Relaxed structures: In4GaAlAs6

One point defect at a time was put into In4GaAlAs6: In vacancy (site 1 of 4); In vacancy (site 2 of 4). The perfect cell has 36 atoms. Its lattice was held, and the atoms relaxed.

In4GaAlAs6 (P1), relaxed in LDA (VASP):
36
Lattice="-1.9183 4.1715 8.1195 -7.1708 2.0857 -8.123 -9.0891 -6.2572 -0.0035" pbc="T T T"
Al -16.258 -4.171 -8.125
In -10.454 0.001 -6.751
In -13.939 -2.088 -5.437
As -12.439 -4.173 -5.081
As -12.439 -0.001 -5.081
Ga -8.132 -2.086 -4.062
Ga -8.132 2.086 -4.062
As -15.93 -2.085 -3.762
As -6.841 0 -3.759
In -11.412 -4.171 -2.7
In -11.412 0.001 -2.7
As -9.897 -2.085 -2.341
As -9.897 2.087 -2.341
In -14.893 -2.087 -1.375
In -5.804 -0.001 -1.372
As -13.39 -0.001 -1.02
As -4.301 2.085 -1.016
Al -9.087 -2.085 -0.002
Al -9.087 2.087 -0.002
As -7.803 -4.171 0.298
As -7.803 0.001 0.298
As -7.803 4.172 0.298
In -12.372 0.001 1.369
In -3.283 2.087 1.372
As -10.857 -2.085 1.728
As -1.767 0.001 1.732
As -10.857 2.087 1.728
In -6.768 -0.002 2.686
In -6.768 4.17 2.686
As -5.268 2.084 3.042
Ga -10.05 -2.086 4.058
As -8.759 0 4.361
In -4.241 2.086 5.423
As -11.815 -2.085 5.779
In -7.723 -0.001 6.748
As -6.219 2.085 7.103

A neutral In vacancy (site 1 of 4) in In4GaAlAs6 (P1), 36-atom cell, relaxed in LDA (VASP):
35
Lattice="-1.9183 4.1715 8.1195 -7.1708 2.0857 -8.123 -9.0891 -6.2572 -0.0035" pbc="T T T"
In -10.442 0.002 -6.726
In -14.021 -2.107 -5.303
As -12.448 -0.025 -5.047
Ga -8.097 2.155 -4.033
As -6.816 0.017 -3.808
As -15.858 -2.084 -3.39
In -11.528 -4.15 -2.625
In -11.528 -0.026 -2.597
As -9.908 -2.09 -2.35
As -9.93 2.057 -2.344
In -5.723 0.139 -1.398
As -13.616 -0.403 -1.052
As -4.526 2.48 -1.072
As -4.315 -2.079 -1.007
Al -9.063 -2.09 -0.011
Al -9.014 2.148 -0.033
As -7.568 4.176 0.029
Al -9.023 6.197 -0.012
As -7.766 0.015 0.267
As -7.781 -4.19 0.352
In -3.312 2.103 1.234
In -12.403 -0.02 1.254
As -10.84 -2.103 1.743
As -1.752 0.027 1.719
As -10.833 2.069 1.695
In -6.77 4.189 2.531
In -6.754 0.002 2.684
As -14.341 0.002 3.036
As -5.25 2.106 3.011
Ga -10.011 -2.142 4.107
Ga -10.04 2.076 4.054
As -8.738 -0.018 4.407
In -4.244 2.093 5.419
As -11.847 -2.05 5.79
In -7.648 -0.131 6.814

A neutral In vacancy (site 2 of 4) in In4GaAlAs6 (P1), 36-atom cell, relaxed in LDA (VASP):
35
Lattice="-1.9183 4.1715 8.1195 -7.1708 2.0857 -8.123 -9.0891 -6.2572 -0.0035" pbc="T T T"
In -10.468 -0.002 -6.756
In -13.874 -2.211 -5.374
As -12.446 -0.032 -5.035
As -12.325 -4.188 -4.581
Ga -8.147 2.101 -4.07
Ga -8.215 -2.105 -4.003
As -6.863 -0.002 -3.751
As -15.945 -2.067 -3.735
In -11.383 -0.107 -2.63
As -10.062 -2.388 -2.376
As -9.935 2.095 -2.345
In -14.817 -2.208 -1.359
In -5.714 0.126 -1.389
As -3.974 2.093 -1.389
As -13.405 -0.031 -0.941
Al -9.109 -2.105 -0.076
Al -9.092 2.095 0.011
As -7.777 0.003 0.249
As -7.778 -4.185 0.343
As -7.782 4.194 0.292
In -3.305 2.102 1.182
In -12.491 -0.018 1.533
As -10.865 -2.08 1.713
As -1.781 0.019 1.697
As -10.887 2.062 1.751
In -6.762 -0.007 2.666
In -6.722 4.294 2.715
As -5.263 2.113 2.956
Ga -10.131 -2.071 4.087
As -8.763 -0.003 4.351
In -4.207 2.2 5.369
As -11.978 -1.806 5.718
In -7.717 -0.011 6.746
As -6.218 2.108 7.065
Al -11.032 -2.062 8.029
